Relaxed structures: Pb3SeTe2

In Pb3SeTe2, every Pb atom was replaced by Zn, Cd, Sn or Eu. Each began in the structure of Pb3SeTe2, and the atoms and the lattice relaxed within its symmetry.

Cd3SeTe2 (I4/mmm), unstable to distortion according to a learned potential, relaxed in PBEsol (VASP):
{"group": "I4/mmm", "cell": {"a": 4.166, "c": 17.736}, "sites": [["Cd", "2a", 0, 0, 0], ["Cd", "4e", 0, 0, 0.3423], ["Se", "2b", 0, 0, 0.5], ["Te", "4e", 0, 0, 0.1658]]}

Sn3SeTe2 (I4/mmm), unstable to distortion according to a learned potential, relaxed in PBEsol (VASP):
{"group": "I4/mmm", "cell": {"a": 4.376, "c": 18.509}, "sites": [["Se", "2b", 0, 0, 0.5], ["Sn", "2a", 0, 0, 0], ["Sn", "4e", 0, 0, 0.34], ["Te", "4e", 0, 0, 0.169]]}

Sn3SeTe2 (I4/mmm), held on the lattice of Pb3SeTe2, relaxed in PBEsol (VASP):
{"group": "I4/mmm", "cell": {"a": 4.484, "c": 18.975}, "sites": [["Se", "2b", 0, 0, 0.5], ["Sn", "2a", 0, 0, 0], ["Sn", "4e", 0, 0, 0.3402], ["Te", "4e", 0, 0, 0.168]]}
